Relaxed structures: Mg2Sc2O5

A uniaxial stress strained Mg2Sc2O5 along [1-100]. Positive strain is tensile. Indices refer to the conventional cell of the ordered crystal (P63/mmc). The atoms and the rest of the lattice relaxed, so that the only stress is the imposed one.

Mg2Sc2O5 (P63/mmc), relaxed in PBEsol (VASP):
{"group": "P6_3/mmc", "cell": {"a": 3.349, "c": 22.533}, "sites": [["Mg", "4f", "1/3", "2/3", 0.1318], ["O", "2c", "1/3", "2/3", 0.25], ["O", "4f", "1/3", "2/3", 0.0443], ["O", "4f", "1/3", "2/3", 0.657], ["Sc", "2a", 0, 0, 0], ["Sc", "2d", "1/3", "2/3", 0.75]]}

Mg2Sc2O5 (P63/mmc), -1.5% uniaxial strain along [1-100], relaxed in HSE06 (VASP):
{"group": "Cmcm", "cell": {"a": 3.384, "b": 5.723, "c": 22.62}, "sites": [["Mg", "8f", 0, 0.3381, 0.1316], ["O", "4c", 0, 0.336, 0.25], ["O", "8f", 0, 0.3253, 0.6569], ["O", "8f", 0, 0.3332, 0.0447], ["Sc", "4a", 0, 0, 0], ["Sc", "4c", 0, 0.3269, 0.75]]}

Mg2Sc2O5 (P63/mmc), -1.5% uniaxial strain along [1-100], relaxed in PBEsol (VASP):
{"group": "Cmcm", "cell": {"a": 3.38, "b": 5.714, "c": 22.573}, "sites": [["Mg", "8f", 0, 0.339, 0.1317], ["O", "4c", 0, 0.3369, 0.25], ["O", "8f", 0, 0.3242, 0.657], ["O", "8f", 0, 0.3334, 0.0444], ["Sc", "4a", 0, 0, 0], ["Sc", "4c", 0, 0.3258, 0.75]]}

Mg2Sc2O5 (P63/mmc), -1.5% uniaxial strain along [1-100], relaxed in r2SCAN (VASP):
{"group": "Cmcm", "cell": {"a": 3.388, "b": 5.729, "c": 22.605}, "sites": [["Mg", "8f", 0, 0.338, 0.1318], ["O", "4c", 0, 0.3357, 0.25], ["O", "8f", 0, 0.3253, 0.6567], ["O", "8f", 0, 0.3333, 0.0449], ["Sc", "4a", 0, 0, 0], ["Sc", "4c", 0, 0.327, 0.75]]}

Mg2Sc2O5 (P63/mmc), -3% uniaxial strain along [1-100], relaxed in HSE06 (VASP):
{"group": "Cmcm", "cell": {"a": 3.416, "b": 5.636, "c": 22.652}, "sites": [["Mg", "8f", 0, 0.3437, 0.1316], ["O", "4c", 0, 0.3392, 0.25], ["O", "8f", 0, 0.3159, 0.657], ["O", "8f", 0, 0.3334, 0.0448], ["Sc", "4a", 0, 0, 0], ["Sc", "4c", 0, 0.3193, 0.75]]}

Mg2Sc2O5 (P63/mmc), -3% uniaxial strain along [1-100], relaxed in PBEsol (VASP):
{"group": "Cmcm", "cell": {"a": 3.413, "b": 5.627, "c": 22.601}, "sites": [["Mg", "8f", 0, 0.3445, 0.1317], ["O", "4c", 0, 0.34, 0.25], ["O", "8f", 0, 0.3148, 0.6571], ["O", "8f", 0, 0.3337, 0.0445], ["Sc", "4a", 0, 0, 0], ["Sc", "4c", 0, 0.3184, 0.75]]}

Mg2Sc2O5 (P63/mmc), -3% uniaxial strain along [1-100], relaxed in r2SCAN (VASP):
{"group": "Cmcm", "cell": {"a": 3.421, "b": 5.642, "c": 22.633}, "sites": [["Mg", "8f", 0, 0.344, 0.1317], ["O", "4c", 0, 0.3393, 0.25], ["O", "8f", 0, 0.3155, 0.6568], ["O", "8f", 0, 0.3337, 0.045], ["Sc", "4a", 0, 0, 0], ["Sc", "4c", 0, 0.319, 0.75]]}

Mg2Sc2O5 (P63/mmc), -4.5% uniaxial strain along [1-100], relaxed in HSE06 (VASP):
{"group": "Cmcm", "cell": {"a": 3.452, "b": 5.549, "c": 22.667}, "sites": [["Mg", "8f", 0, 0.3518, 0.1316], ["O", "4c", 0, 0.3447, 0.25], ["O", "8f", 0, 0.3036, 0.657], ["O", "8f", 0, 0.334, 0.0449], ["Sc", "4a", 0, 0, 0], ["Sc", "4c", 0, 0.309, 0.75]]}

Mg2Sc2O5 (P63/mmc), -4.5% uniaxial strain along [1-100], relaxed in PBEsol (VASP):
{"group": "Cmcm", "cell": {"a": 3.449, "b": 5.54, "c": 22.613}, "sites": [["Mg", "8f", 0, 0.3535, 0.1317], ["O", "4c", 0, 0.3463, 0.25], ["O", "8f", 0, 0.3013, 0.6571], ["O", "8f", 0, 0.3344, 0.0447], ["Sc", "4a", 0, 0, 0], ["Sc", "4c", 0, 0.3071, 0.75]]}

Mg2Sc2O5 (P63/mmc), -4.5% uniaxial strain along [1-100], relaxed in r2SCAN (VASP):
{"group": "Cmcm", "cell": {"a": 3.457, "b": 5.555, "c": 22.646}, "sites": [["Mg", "8f", 0, 0.3528, 0.1317], ["O", "4c", 0, 0.3457, 0.25], ["O", "8f", 0, 0.3025, 0.6568], ["O", "8f", 0, 0.3345, 0.0451], ["Sc", "4a", 0, 0, 0], ["Sc", "4c", 0, 0.3077, 0.75]]}

Mg2Sc2O5 (P63/mmc), -4.5% uniaxial strain along [1-100], other dimensions held, relaxed in HSE06 (VASP):
{"group": "Cmcm", "cell": {"a": 3.355, "b": 5.549, "c": 22.582}, "sites": [["Mg", "8f", 0, 0.3453, 0.1314], ["O", "4c", 0, 0.3411, 0.25], ["O", "8f", 0, 0.3142, 0.657], ["O", "8f", 0, 0.3343, 0.0451], ["Sc", "4a", 0, 0, 0], ["Sc", "4c", 0, 0.3176, 0.75]]}

Mg2Sc2O5 (P63/mmc), -4.5% uniaxial strain along [1-100], other dimensions held, relaxed in PBEsol (VASP):
{"group": "Cmcm", "cell": {"a": 3.349, "b": 5.54, "c": 22.533}, "sites": [["Mg", "8f", 0, 0.3461, 0.1315], ["O", "4c", 0, 0.3418, 0.25], ["O", "8f", 0, 0.3133, 0.6572], ["O", "8f", 0, 0.3345, 0.0449], ["Sc", "4a", 0, 0, 0], ["Sc", "4c", 0, 0.3168, 0.75]]}

Mg2Sc2O5 (P63/mmc), -4.5% uniaxial strain along [1-100], other dimensions held, relaxed in r2SCAN (VASP):
{"group": "Cmcm", "cell": {"a": 3.358, "b": 5.555, "c": 22.564}, "sites": [["Mg", "8f", 0, 0.3454, 0.1315], ["O", "4c", 0, 0.3413, 0.25], ["O", "8f", 0, 0.3141, 0.6568], ["O", "8f", 0, 0.3346, 0.0453], ["Sc", "4a", 0, 0, 0], ["Sc", "4c", 0, 0.3173, 0.75]]}
